Relaxed structures: ZrTi3Si8

In ZrTi3Si8, one Si atom in 24 (next to 2 Si, 4 Ti and 2 Zr) was replaced by Al, Ge or As. All runs used one cell of 36 atoms, in which the atoms and the lattice relaxed.

Al substituting for Si (next to 2 Si, 4 Ti and 2 Zr) in ZrTi3Si8 (Amm2), 1 in 24, relaxed in r2SCAN:
36
Lattice="-7.2093 3.5818 0.0006 0.0002 -5.3734 -6.921 -0.0008 -5.3734 6.921" pbc="T T T"
Zr -0.007 -5.375 -5.493
Si -5.372 -5.371 -3.407
Si -1.831 -5.373 -3.408
Si -7.206 -3.575 -3.361
Si -3.608 -3.589 -3.447
Si -5.384 -1.797 -3.409
Si -1.831 -1.794 -3.439
Si -7.207 -0.009 -3.365
Ti -1.818 -7.173 -1.43
Ti -5.391 -3.584 -1.419
Ti -1.816 -3.574 -1.43
Ti -5.392 -0.004 -1.428
Si -3.607 -1.79 -0.887
Si -7.207 1.793 -0.851
Si -7.206 -5.376 -0.845
Si -3.577 -5.373 -0.817
Si -0.029 -5.375 -0.767
Si -1.865 -8.942 0.703
Si -5.339 -5.39 0.718
Si -5.343 -1.776 0.713
Si -1.865 -1.804 0.703
Si -5.342 1.791 0.708
Al -1.878 -5.374 0.927
Zr -7.16 -3.621 1.433
Zr -7.165 0.038 1.435
Ti -3.654 -7.216 1.459
Ti -3.656 -3.532 1.456
Ti -3.596 0.002 1.451
Si -3.61 -5.375 3.444
Si -0.002 -5.373 3.527
Si -5.376 -3.58 3.514
Si -1.833 -3.579 3.483
Si -3.607 -1.783 3.47
Ti -1.818 -5.374 5.469
Ti -5.391 -1.787 5.492
Si -3.607 -3.585 6.03

Al substituting for Si (next to 2 Si, 4 Ti and 2 Zr) in ZrTi3Si8 (Amm2), 1 in 24, relaxed in PBEsol:
36
Lattice="-7.1908 3.5697 0.0007 0.0003 -5.3552 -6.8218 -0.001 -5.3552 6.8218" pbc="T T T"
Zr -0.006 -5.357 -5.426
Si -5.359 -5.352 -3.362
Si -1.826 -5.355 -3.363
Si -3.598 -3.576 -3.4
Si -5.37 -1.791 -3.364
Si -1.825 -1.789 -3.392
Si -7.188 -3.563 -3.314
Si -7.188 -0.009 -3.318
Ti -1.815 -7.15 -1.402
Ti -5.375 -3.572 -1.39
Ti -1.813 -3.561 -1.401
Ti -5.377 -0.004 -1.397
Si -7.187 -5.358 -0.856
Si -3.598 -1.783 -0.893
Si -7.188 1.788 -0.86
Si -3.569 -5.355 -0.83
Si -0.027 -5.356 -0.785
Si -1.861 -8.913 0.725
Si -5.322 -5.372 0.739
Si -5.33 -1.769 0.734
Si -1.862 -1.797 0.725
Si -5.328 1.784 0.73
Al -1.873 -5.356 0.928
Ti -3.642 -7.191 1.427
Zr -7.143 -3.608 1.401
Ti -3.645 -3.521 1.424
Zr -7.15 0.038 1.403
Ti -3.587 0.002 1.418
Si -3.602 -5.357 3.396
Si -1.829 -3.566 3.431
Si -3.598 -1.777 3.417
Si -0.001 -5.354 3.477
Si -5.363 -3.568 3.461
Ti -1.815 -5.355 5.404
Ti -5.374 -1.781 5.424
Si -3.598 -3.573 5.926

Ge substituting for Si (next to 2 Si, 4 Ti and 2 Zr) in ZrTi3Si8 (Amm2), 1 in 24, relaxed in r2SCAN:
36
Lattice="-7.1792 3.5762 0.0013 0.0012 -5.3644 -6.9793 -0.0013 -5.3644 6.9793" pbc="T T T"
Zr -7.174 -1.787 -5.518
Si -3.589 -3.576 -3.477
Si -5.356 -5.364 -3.431
Si -1.821 -5.364 -3.437
Si -7.177 -3.577 -3.394
Si -5.356 -1.79 -3.429
Si -1.821 -1.791 -3.429
Si -7.175 0.001 -3.394
Ti -1.803 -7.159 -1.452
Ti -1.805 -3.57 -1.452
Ti -5.371 -3.575 -1.439
Ti -5.369 0.002 -1.437
Si -3.6 -5.366 -0.947
Si -7.165 -1.787 -0.865
Si -3.588 -1.788 -0.883
Si 0 -8.941 -0.83
Si -0.001 -1.789 -0.832
Si -1.861 -8.941 0.722
Si -5.306 -5.367 0.706
Si -5.325 -1.784 0.714
Si -1.861 -1.787 0.723
Si -5.319 1.787 0.717
Ge -1.876 -5.365 0.756
Ti -3.604 -7.17 1.504
Zr -7.167 -3.586 1.466
Ti -3.607 -3.559 1.503
Zr -7.172 0.008 1.467
Ti -3.592 0 1.493
Si -3.594 -5.365 3.513
Si -3.592 -1.788 3.502
Si -5.357 -3.576 3.551
Si -1.824 -3.574 3.551
Si -7.178 -1.789 3.589
Ti -1.807 -5.364 5.541
Ti -5.376 -1.791 5.54
Si -3.589 -3.576 6.093

Ge substituting for Si (next to 2 Si, 4 Ti and 2 Zr) in ZrTi3Si8 (Amm2), 1 in 24, relaxed in PBEsol:
36
Lattice="-7.1645 3.5653 0.0011 0.0015 -5.3473 -6.8648 -0.0008 -5.3473 6.8648" pbc="T T T"
Zr -7.159 -1.781 -5.441
Si -5.344 -5.346 -3.38
Si -1.817 -5.347 -3.385
Si -3.582 -3.565 -3.423
Si -5.345 -1.784 -3.378
Si -1.818 -1.786 -3.377
Si -7.161 -3.565 -3.34
Si -7.16 0.001 -3.34
Ti -1.802 -7.135 -1.415
Ti -5.357 -3.564 -1.404
Ti -1.804 -3.559 -1.415
Ti -5.355 0.002 -1.402
Si -3.592 -5.348 -0.947
Si -7.15 -1.781 -0.876
Si -3.58 -1.782 -0.888
Si 0.001 -8.913 -0.842
Si -0.001 -1.783 -0.844
Si -1.856 -8.913 0.744
Si -5.295 -5.35 0.728
Si -5.313 -1.777 0.736
Si -1.857 -1.781 0.744
Si -5.308 1.781 0.737
Ge -1.87 -5.348 0.777
Zr -7.152 -3.573 1.427
Zr -7.158 0.009 1.428
Ti -3.595 -7.147 1.46
Ti -3.599 -3.547 1.46
Ti -3.584 0.001 1.451
Si -3.584 -1.782 3.441
Si -3.587 -5.347 3.451
Si -5.346 -3.564 3.488
Si -1.82 -3.561 3.488
Si -7.163 -1.782 3.528
Ti -1.805 -5.347 5.462
Ti -5.362 -1.785 5.461
Si -3.581 -3.564 5.975

As substituting for Si (next to 2 Si, 4 Ti and 2 Zr) in ZrTi3Si8 (Amm2), 1 in 24, relaxed in r2SCAN:
36
Lattice="-7.1717 3.5744 0.0045 0.0047 -5.3607 -6.9982 -0.0038 -5.3606 6.9982" pbc="T T T"
Zr -7.155 -1.783 -5.519
Si -3.582 -3.57 -3.484
Si -5.349 -5.362 -3.434
Si -1.815 -5.361 -3.446
Si -7.167 -3.577 -3.4
Si -5.348 -1.785 -3.428
Si -1.817 -1.782 -3.42
Si -7.164 0.006 -3.399
Ti -1.793 -7.145 -1.452
Ti -1.8 -3.576 -1.453
Ti -5.364 -3.571 -1.444
Ti -5.36 0.008 -1.436
Si -3.616 -5.365 -1.06
Si -7.131 -1.783 -0.939
Si -3.58 -1.785 -0.877
Si -0.001 -8.936 -0.82
Si -0.004 -1.788 -0.819
Si -1.858 -8.941 0.735
Si -5.285 -5.359 0.689
As -1.884 -5.362 0.703
Si -5.327 -1.785 0.711
Si -1.86 -1.779 0.736
Si -5.313 1.785 0.725
Ti -3.59 -7.154 1.532
Zr 0 -7.146 1.478
Ti -3.597 -3.565 1.532
Zr -0.01 -3.578 1.48
Ti -3.597 -0.001 1.515
Si -3.591 -5.359 3.544
Si -3.589 -1.791 3.515
Si -0.003 -5.363 3.612
Si -5.354 -3.573 3.568
Si -1.823 -3.578 3.579
Ti -1.804 -5.36 5.573
Ti -5.376 -1.796 5.559
Si -3.583 -3.571 6.123

As substituting for Si (next to 2 Si, 4 Ti and 2 Zr) in ZrTi3Si8 (Amm2), 1 in 24, relaxed in PBEsol:
36
Lattice="-7.1598 3.5633 0.0033 0.0039 -5.3435 -6.8773 -0.0024 -5.3434 6.8773" pbc="T T T"
Zr -7.145 -1.778 -5.439
Si -5.342 -5.344 -3.384
Si -1.812 -5.343 -3.394
Si -3.577 -3.558 -3.429
Si -5.338 -1.779 -3.378
Si -1.815 -1.778 -3.367
Si -7.155 -3.565 -3.344
Si -7.153 0.007 -3.343
Ti -1.794 -7.12 -1.41
Ti -5.353 -3.56 -1.407
Ti -1.801 -3.567 -1.411
Ti -5.349 0.009 -1.4
Si -3.61 -5.347 -1.046
Si -7.119 -1.777 -0.945
Si -3.574 -1.779 -0.881
Si -0.001 -8.907 -0.834
Si -0.004 -1.783 -0.833
Si -5.28 -5.341 0.713
As -1.878 -5.344 0.725
Si -5.316 -1.779 0.732
Si -5.305 1.779 0.744
Si -1.855 -8.913 0.756
Si -1.857 -1.772 0.756
Zr -0.001 -7.122 1.436
Zr -0.01 -3.568 1.438
Ti -3.581 -7.129 1.481
Ti -3.586 -3.556 1.482
Ti -3.59 0 1.469
Si -3.582 -1.785 3.449
Si -3.585 -5.341 3.479
Si -0.001 -5.345 3.549
Si -5.344 -3.561 3.499
Si -1.819 -3.564 3.512
Ti -1.803 -5.343 5.488
Ti -5.364 -1.79 5.475
Si -3.576 -3.559 5.997
